Relaxed structures: Al2B2P3As

Shear strain was applied to Al2B2P3As between [0001] and [11-20]. The strain is the decrease of the right angle between them, in hundredths of a radian. Indices refer to the conventional cell of the ordered crystal (P3m1). Only the atoms relaxed in the strained cells.

Al2B2P3As (P3m1), relaxed in BEEF-vdW (VASP):
{"group": "P3m1", "cell": {"a": 3.562, "c": 12.169}, "sites": [["Al", "1b", "1/3", "2/3", 0.9816], ["Al", "1c", "2/3", "1/3", 0.273], ["As", "1b", "1/3", "2/3", 0.1815], ["B", "1b", "1/3", "2/3", 0.5209], ["B", "1c", "2/3", "1/3", 0.7376], ["P", "1b", "1/3", "2/3", 0.6853], ["P", "1c", "2/3", "1/3", 0.4689], ["P", "1c", "2/3", "1/3", 0.9011]]}

Al2B2P3As (P3m1), relaxed in HISS (our DFT code):
{"group": "P3m1", "cell": {"a": 3.521, "c": 12.049}, "sites": [["Al", "1b", "1/3", "2/3", 0.9827], ["Al", "1c", "2/3", "1/3", 0.2723], ["As", "1b", "1/3", "2/3", 0.1819], ["B", "1b", "1/3", "2/3", 0.5204], ["B", "1c", "2/3", "1/3", 0.7373], ["P", "1b", "1/3", "2/3", 0.6853], ["P", "1c", "2/3", "1/3", 0.4688], ["P", "1c", "2/3", "1/3", 0.9014]]}

Al2B2P3As (P3m1), relaxed in LDA (CP2K):
{"group": "P3m1", "cell": {"a": 3.496, "c": 12.006}, "sites": [["Al", "1b", "1/3", "2/3", 0.9823], ["Al", "1c", "2/3", "1/3", 0.2737], ["As", "1b", "1/3", "2/3", 0.1815], ["B", "1b", "1/3", "2/3", 0.5204], ["B", "1c", "2/3", "1/3", 0.7367], ["P", "1b", "1/3", "2/3", 0.6853], ["P", "1c", "2/3", "1/3", 0.4696], ["P", "1c", "2/3", "1/3", 0.9005]]}

Al2B2P3As (P3m1), +1.5% shear strain between [0001] and [11-20], relaxed in r2SCAN (our DFT code):
8
Lattice="0.0132 1.7732 -3.0712 0.0132 1.7732 3.0712 12.0994 0.0916 0" pbc="T T T"
Al 3.3 1.809 -1.025
P 5.676 1.831 -1.023
B 8.942 1.832 -1.023
P 10.927 1.838 -1.024
As 2.213 1.814 1.023
B 6.308 1.831 1.024
P 8.305 1.83 1.024
Al 11.907 1.835 1.024

Al2B2P3As (P3m1), +1.5% shear strain between [0001] and [11-20], relaxed in PBEsol (our DFT code):
8
Lattice="0.0132 1.7583 -3.0454 0.0132 1.7583 3.0454 12.1097 0.0908 0" pbc="T T T"
Al 3.34 1.803 -1.017
P 5.711 1.818 -1.015
B 8.927 1.813 -1.014
P 10.905 1.814 -1.014
As 2.205 1.809 1.013
B 6.319 1.817 1.016
P 8.311 1.813 1.016
Al 11.908 1.81 1.016

Al2B2P3As (P3m1), +1.5% shear strain between [0001] and [11-20], relaxed in BEEF-vdW (VASP):
8
Lattice="0.0132 1.7808 -3.0844 0.0132 1.7808 3.0844 12.1687 0.092 0" pbc="T T T"
Al 3.335 1.819 -1.03
P 5.72 1.839 -1.028
B 8.989 1.839 -1.028
P 10.979 1.845 -1.027
As 2.222 1.824 1.026
B 6.352 1.839 1.028
P 8.352 1.838 1.028
Al 11.959 1.841 1.029

Al2B2P3As (P3m1), +1.5% shear strain between [0001] and [11-20], relaxed in HISS (our DFT code):
8
Lattice="0.0131 1.7609 -3.05 0.0131 1.7609 3.05 12.0491 0.091 0" pbc="T T T"
Al 3.294 1.797 -1.018
P 5.662 1.819 -1.016
B 8.897 1.819 -1.016
P 10.874 1.825 -1.016
As 2.205 1.802 1.015
B 6.283 1.819 1.017
P 8.271 1.818 1.017
Al 11.854 1.821 1.017

Al2B2P3As (P3m1), +1.5% shear strain between [0001] and [11-20], relaxed in HSE06 (our DFT code):
8
Lattice="0.0132 1.7665 -3.0597 0.0132 1.7665 3.0597 12.0941 0.0913 0" pbc="T T T"
Al 3.311 1.805 -1.021
P 5.686 1.825 -1.02
B 8.928 1.824 -1.019
P 10.91 1.829 -1.019
As 2.21 1.81 1.019
B 6.308 1.825 1.02
P 8.302 1.823 1.02
Al 11.897 1.825 1.02

Al2B2P3As (P3m1), +1.5% shear strain between [0001] and [11-20], relaxed in LDA (CP2K):
8
Lattice="0.0131 1.7479 -3.0274 0.0131 1.7479 3.0274 12.0068 0.0903 0" pbc="T T T"
Al 3.3 1.79 -1.01
P 5.652 1.807 -1.009
B 8.858 1.803 -1.009
P 10.825 1.806 -1.009
As 2.191 1.796 1.008
B 6.261 1.805 1.009
P 8.241 1.803 1.01
Al 11.808 1.802 1.01

Al2B2P3As (P3m1), +3% shear strain between [0001] and [11-20], relaxed in r2SCAN (our DFT code):
8
Lattice="0.0263 1.7732 -3.0712 0.0263 1.7732 3.0712 12.0994 0.1832 0" pbc="T T T"
Al 3.313 1.843 -1.027
P 5.689 1.89 -1.023
B 8.955 1.89 -1.022
P 10.941 1.905 -1.022
As 2.225 1.853 1.019
B 6.321 1.889 1.025
P 8.318 1.887 1.025
Al 11.921 1.898 1.025

Al2B2P3As (P3m1), +3% shear strain between [0001] and [11-20], relaxed in PBEsol (our DFT code):
8
Lattice="0.0264 1.7583 -3.0454 0.0264 1.7583 3.0454 12.1097 0.1817 0" pbc="T T T"
Al 3.353 1.849 -1.021
P 5.724 1.878 -1.014
B 8.941 1.867 -1.012
P 10.919 1.87 -1.013
As 2.216 1.861 1.008
B 6.333 1.875 1.016
P 8.324 1.868 1.017
Al 11.923 1.861 1.018

Al2B2P3As (P3m1), +3% shear strain between [0001] and [11-20], relaxed in BEEF-vdW (VASP):
8
Lattice="0.0265 1.7808 -3.0844 0.0265 1.7808 3.0844 12.1687 0.184 0" pbc="T T T"
Al 3.348 1.856 -1.032
P 5.733 1.898 -1.027
B 9.003 1.897 -1.026
P 10.992 1.909 -1.026
As 2.234 1.866 1.023
B 6.365 1.897 1.029
P 8.365 1.895 1.03
Al 11.973 1.902 1.03

Al2B2P3As (P3m1), +3% shear strain between [0001] and [11-20], relaxed in HISS (our DFT code):
8
Lattice="0.0262 1.7609 -3.05 0.0262 1.7609 3.05 12.0491 0.1819 0" pbc="T T T"
Al 3.306 1.836 -1.021
P 5.675 1.878 -1.016
B 8.91 1.876 -1.015
P 10.887 1.885 -1.015
As 2.216 1.847 1.012
B 6.296 1.877 1.018
P 8.284 1.875 1.018
Al 11.868 1.878 1.018

Al2B2P3As (P3m1), +3% shear strain between [0001] and [11-20], relaxed in HSE06 (our DFT code):
8
Lattice="0.0263 1.7665 -3.0597 0.0263 1.7665 3.0597 12.0941 0.1825 0" pbc="T T T"
Al 3.323 1.846 -1.024
P 5.699 1.885 -1.019
B 8.942 1.881 -1.018
P 10.924 1.888 -1.018
As 2.222 1.857 1.015
B 6.321 1.883 1.021
P 8.315 1.88 1.022
Al 11.912 1.88 1.022

Al2B2P3As (P3m1), +3% shear strain between [0001] and [11-20], relaxed in LDA (CP2K):
8
Lattice="0.0261 1.7479 -3.0274 0.0261 1.7479 3.0274 12.0068 0.1806 0" pbc="T T T"
Al 3.312 1.833 -1.014
P 5.665 1.865 -1.008
B 8.872 1.858 -1.007
P 10.839 1.864 -1.007
As 2.203 1.844 1.004
B 6.275 1.863 1.01
P 8.255 1.858 1.011
Al 11.822 1.855 1.011

Al2B2P3As (P3m1), +4.5% shear strain between [0001] and [11-20], relaxed in r2SCAN (our DFT code):
8
Lattice="0.0395 1.7732 -3.0712 0.0395 1.7732 3.0712 12.0994 0.2748 0" pbc="T T T"
Al 3.326 1.881 -1.032
P 5.702 1.948 -1.021
B 8.969 1.948 -1.019
P 10.954 1.968 -1.02
As 2.236 1.897 1.014
B 6.335 1.947 1.026
P 8.331 1.944 1.027
Al 11.935 1.958 1.026

Al2B2P3As (P3m1), +4.5% shear strain between [0001] and [11-20], relaxed in PBEsol (our DFT code):
8
Lattice="0.0396 1.7583 -3.0454 0.0396 1.7583 3.0454 12.1097 0.2725 0" pbc="T T T"
Al 3.365 1.896 -1.029
P 5.737 1.939 -1.012
B 8.955 1.921 -1.009
P 10.933 1.924 -1.01
As 2.225 1.914 1
B 6.346 1.934 1.018
P 8.338 1.923 1.02
Al 11.939 1.91 1.02

Al2B2P3As (P3m1), +4.5% shear strain between [0001] and [11-20], relaxed in BEEF-vdW (VASP):
8
Lattice="0.0398 1.7808 -3.0844 0.0398 1.7808 3.0844 12.1687 0.276 0" pbc="T T T"
Al 3.361 1.893 -1.037
P 5.746 1.957 -1.026
B 9.016 1.956 -1.023
P 11.006 1.972 -1.024
As 2.245 1.909 1.017
B 6.379 1.956 1.03
P 8.379 1.952 1.032
Al 11.988 1.962 1.031

Al2B2P3As (P3m1), +4.5% shear strain between [0001] and [11-20], relaxed in HISS (our DFT code):
8
Lattice="0.0394 1.7609 -3.05 0.0394 1.7609 3.05 12.0491 0.2729 0" pbc="T T T"
Al 3.319 1.87 -1.025
P 5.688 1.936 -1.014
B 8.924 1.934 -1.013
P 10.901 1.951 -1.013
As 2.228 1.886 1.007
B 6.31 1.935 1.019
P 8.297 1.932 1.02
Al 11.882 1.941 1.02

Al2B2P3As (P3m1), +4.5% shear strain between [0001] and [11-20], relaxed in HSE06 (our DFT code):
8
Lattice="0.0395 1.7665 -3.0597 0.0395 1.7665 3.0597 12.0941 0.2738 0" pbc="T T T"
Al 3.336 1.882 -1.029
P 5.712 1.944 -1.017
B 8.955 1.938 -1.015
P 10.937 1.952 -1.016
As 2.233 1.899 1.009
B 6.335 1.941 1.022
P 8.328 1.936 1.023
Al 11.926 1.941 1.023

Al2B2P3As (P3m1), +4.5% shear strain between [0001] and [11-20], relaxed in LDA (CP2K):
8
Lattice="0.0392 1.7479 -3.0274 0.0392 1.7479 3.0274 12.0068 0.2709 0" pbc="T T T"
Al 3.324 1.877 -1.02
P 5.677 1.925 -1.006
B 8.886 1.913 -1.003
P 10.853 1.92 -1.005
As 2.212 1.893 0.996
B 6.288 1.921 1.012
P 8.268 1.913 1.014
Al 11.838 1.908 1.013
